Relaxed structures: V2WMoTe8

In V2WMoTe8, one Te atom in 16 (next to 2 Mo and 1 V) was replaced by As or Se. All runs used one cell of 24 atoms, in which the atoms and the lattice relaxed.

V2WMoTe8 (Pmm2), spin-polarized, relaxed in rVV10:
{"group": "Pmm2", "cell": {"a": 3.62, "b": 13.807, "c": 6.33}, "sites": [["Mo", "1a", 0, 0, 0.332], ["Te", "2g", 0, 0.1272, 0.6719], ["Te", "2g", 0, 0.3722, 0.328], ["Te", "2h", 0.5, 0.1296, 0.1653], ["Te", "2h", 0.5, 0.3704, 0.8348], ["V", "1c", 0.5, 0, 0.8374], ["V", "1d", 0.5, 0.5, 0.1643], ["W", "1b", 0, 0.5, 0.6664]]}

As substituting for Te (next to 2 Mo and 1 V) in V2WMoTe8 (Pmm2), 1 in 16, spin-polarized, relaxed in rVV10:
24
Lattice="-7.2084 0 0 3.6042 0.0068 6.3024 0 13.757 0.0158" pbc="T T T"
Te -3.604 5.107 1.042
Te 0 5.124 1.042
Te -3.604 8.693 1.023
Te 0 8.675 1.039
V -3.604 13.718 0.978
V 0 13.708 1.038
Te -5.413 1.709 2.08
Te -1.795 1.709 2.08
W -5.392 6.903 2.124
W -1.816 6.903 2.124
Te -5.401 11.973 2.096
Te -1.808 11.973 2.096
Te -1.807 5.12 4.236
Te 1.807 5.12 4.236
Te -1.792 8.691 4.239
Te 1.792 8.691 4.239
Mo -1.738 13.704 4.272
Mo 1.738 13.704 4.272
V -3.604 6.908 5.237
V 0 6.891 5.245
Te -3.604 1.738 5.264
Te 0 1.833 5.274
Te -3.604 11.934 5.279
As 0 12.153 5.296

Se substituting for Te (next to 2 Mo and 1 V) in V2WMoTe8 (Pmm2), 1 in 16, spin-polarized, relaxed in rVV10:
24
Lattice="-7.2056 0 0 3.6028 0.0051 6.2939 0 13.786 0.0118" pbc="T T T"
Te -3.603 5.118 1.039
Te 0 5.123 1.039
Te -3.603 8.703 1.028
Te 0 8.692 1.036
V -3.603 13.743 0.978
V 0 13.747 1.043
Te -5.403 1.71 2.073
Te -1.802 1.71 2.073
W -5.398 6.912 2.114
W -1.808 6.912 2.114
Te -5.403 12.002 2.089
Te -1.803 12.002 2.089
Te -1.805 5.13 4.23
Te 1.805 5.13 4.23
Te -1.797 8.697 4.229
Te 1.797 8.697 4.229
Mo -1.736 13.748 4.254
Mo 1.736 13.748 4.254
Te -3.603 1.74 5.25
V -3.603 6.915 5.236
V 0 6.906 5.24
Te 0 1.841 5.264
Te -3.603 11.977 5.268
Se 0 12.161 5.293
